Relaxed structures: Zr6CoSn2

In Zr6CoSn2, one Zr atom in 18 (13-fold site) was replaced by Na, Sc or Hf. All runs used one cell of 27 atoms, in which the atoms and the lattice relaxed.

Na substituting for Zr (13-fold site) in Zr6CoSn2 (P-62m), 1 in 18, relaxed in r2SCAN:
{"group": "Amm2", "cell": {"a": 10.498, "b": 13.908, "c": 7.969}, "sites": [["Co", "2a", 0, 0, 0.9904], ["Co", "4c", 0.3339, 0, 0.0023], ["Na", "2a", 0, 0, 0.3926], ["Sn", "4e", 0.5, 0.1686, 0.5019], ["Sn", "8f", 0.1639, 0.1658, 0.4991], ["Zr", "2b", 0.5, 0, 0.759], ["Zr", "4c", 0.1732, 0, 0.7626], ["Zr", "4c", 0.342, 0, 0.401], ["Zr", "4d", 0, 0.1945, 0.8069], ["Zr", "4e", 0.5, 0.1198, 0.1213], ["Zr", "8f", 0.1687, 0.12, 0.1153], ["Zr", "8f", 0.3298, 0.1991, 0.8021]]}

Na substituting for Zr (13-fold site) in Zr6CoSn2 (P-62m), 1 in 18, relaxed in PBEsol:
{"group": "Amm2", "cell": {"a": 10.348, "b": 13.768, "c": 7.9}, "sites": [["Co", "2a", 0, 0, 0.9928], ["Co", "4c", 0.3331, 0, 0.0016], ["Na", "2a", 0, 0, 0.3911], ["Sn", "4e", 0.5, 0.1684, 0.5012], ["Sn", "8f", 0.1643, 0.1659, 0.4996], ["Zr", "2b", 0.5, 0, 0.7575], ["Zr", "4c", 0.171, 0, 0.7609], ["Zr", "4c", 0.3407, 0, 0.3994], ["Zr", "4d", 0, 0.195, 0.8069], ["Zr", "4e", 0.5, 0.1204, 0.1215], ["Zr", "8f", 0.1683, 0.1212, 0.1169], ["Zr", "8f", 0.3306, 0.1984, 0.8025]]}

Sc substituting for Zr (13-fold site) in Zr6CoSn2 (P-62m), 1 in 18, relaxed in r2SCAN:
{"group": "Amm2", "cell": {"a": 10.477, "b": 13.856, "c": 7.974}, "sites": [["Co", "2a", 0, 0, 0.0049], ["Co", "4c", 0.3329, 0, 0.9999], ["Sc", "2a", 0, 0, 0.3927], ["Sn", "4e", 0.5, 0.1675, 0.5004], ["Sn", "8f", 0.166, 0.1659, 0.4992], ["Zr", "2b", 0.5, 0, 0.7596], ["Zr", "4c", 0.1663, 0, 0.7614], ["Zr", "4c", 0.3365, 0, 0.3975], ["Zr", "4d", 0, 0.1977, 0.8027], ["Zr", "4e", 0.5, 0.1196, 0.1201], ["Zr", "8f", 0.1669, 0.1206, 0.1187], ["Zr", "8f", 0.3326, 0.198, 0.8018]]}

Sc substituting for Zr (13-fold site) in Zr6CoSn2 (P-62m), 1 in 18, relaxed in PBEsol:
{"group": "Amm2", "cell": {"a": 10.357, "b": 13.7, "c": 7.892}, "sites": [["Co", "2a", 0, 0, 0.0032], ["Co", "4c", 0.333, 0, 0.0002], ["Sc", "2a", 0, 0, 0.3925], ["Sn", "4e", 0.5, 0.1671, 0.5003], ["Sn", "8f", 0.1658, 0.166, 0.4996], ["Zr", "2b", 0.5, 0, 0.7581], ["Zr", "4c", 0.1665, 0, 0.7595], ["Zr", "4c", 0.3351, 0, 0.3969], ["Zr", "4d", 0, 0.1976, 0.8029], ["Zr", "4e", 0.5, 0.1206, 0.1208], ["Zr", "8f", 0.1668, 0.1214, 0.1197], ["Zr", "8f", 0.3328, 0.1981, 0.802]]}

Hf substituting for Zr (13-fold site) in Zr6CoSn2 (P-62m), 1 in 18, relaxed in r2SCAN:
{"group": "Amm2", "cell": {"a": 10.475, "b": 13.816, "c": 7.971}, "sites": [["Co", "2a", 0, 0, 0.0043], ["Co", "4c", 0.3332, 0, 0.9992], ["Hf", "2a", 0, 0, 0.3921], ["Sn", "4e", 0.5, 0.1665, 0.4999], ["Sn", "8f", 0.1659, 0.1663, 0.5], ["Zr", "2b", 0.5, 0, 0.7599], ["Zr", "4c", 0.1651, 0, 0.7599], ["Zr", "4c", 0.3319, 0, 0.3967], ["Zr", "4d", 0, 0.1984, 0.8023], ["Zr", "4e", 0.5, 0.1199, 0.12], ["Zr", "8f", 0.1669, 0.1202, 0.1203], ["Zr", "8f", 0.3331, 0.1982, 0.8016]]}

Hf substituting for Zr (13-fold site) in Zr6CoSn2 (P-62m), 1 in 18, relaxed in PBEsol:
{"group": "Amm2", "cell": {"a": 10.374, "b": 13.661, "c": 7.883}, "sites": [["Co", "2a", 0, 0, 0.004], ["Co", "4c", 0.3333, 0, 0.9994], ["Hf", "2a", 0, 0, 0.3916], ["Sn", "4e", 0.5, 0.1664, 0.4998], ["Sn", "8f", 0.166, 0.1664, 0.5001], ["Zr", "2b", 0.5, 0, 0.7583], ["Zr", "4c", 0.1652, 0, 0.7585], ["Zr", "4c", 0.3318, 0, 0.3965], ["Zr", "4d", 0, 0.1983, 0.8025], ["Zr", "4e", 0.5, 0.1207, 0.1207], ["Zr", "8f", 0.167, 0.121, 0.121], ["Zr", "8f", 0.3332, 0.1982, 0.8016]]}
